Trigonal SbAlAs2 from first principles

SbAlAs2 was derived from GaAlAs2 (P3m1; itself made from GaAs by substitution) by replacing Ga by Sb.

VASP relaxed the cell in PBEsol, with PBE PAW potentials (Al, As, Sb), a 520 eV cutoff, Gaussian smearing of 0.1 eV. A copy was also relaxed with the machine-learned potential PET-OMat-S, r2SCAN (VASP) and PBE (GPAW).

Computing times, on virtual CPUs of a shared server
Method | k-points | One run
PBEsol (VASP) | 11×11×6 | not given
PBE (GPAW) | 11×11×6 | 2.5 min on 2 CPUs
r2SCAN (VASP) | 11×11×6 | not given
HSE03 (VASP) | 6×6×3 | not given
PET-OMat-S | n/a | under 1 s on 1 CPU
One run is the wall time to compute the 4-atom cell from scratch, at fixed geometry with those k-points, plus any analysis of its bands, orbitals and charges, which differs between methods.

The cell's proportions changed by 34% as it relaxed. A machine-learned potential finds that this structure, once disturbed, distorts and gains at least 120 meV per atom. The density of states is a broadened average over interpolated bands, and can be 20% or more from the value at the Fermi level itself. The orbitals' densities at the program's own Fermi level add up to more than the PBEsol density of states. Two such values in three are over 10% too low, and some by half.

The crystal is trigonal (P3m1). Its primitive cell in extended XYZ format, in Å:
4
Lattice="4.6104 0 0 -2.3052 3.9927 0 0 0 5.6656" pbc="T T T"
Al 0 2.662 5.396
Sb 2.305 1.331 2.567
As 0 2.662 2.376
As 2.305 1.331 5.23

Method | Formation energy (eV/atom) | Volume per atom (Å³) | Density of states at E_F (states/eV per atom) | Highest phonon at Γ (cm⁻¹)
PBEsol | 0.031 | 26.07 | 0.14 | 248
PET-OMat-S | 0.046 | 27.91 | n/a | 237
r2SCAN | n/a | 26.70 | 0.14 | n/a
PBE | −0.001 | 27.34 | 0.14 | n/a

It has no band gap in PBEsol, and the states at the Fermi level are mainly As p and Sb p.

At 0 K, PBEsol finds no imaginary vibration at the zone centre, though PET-OMat-S finds it unstable against strain. In PBEsol it is unstable against its elements.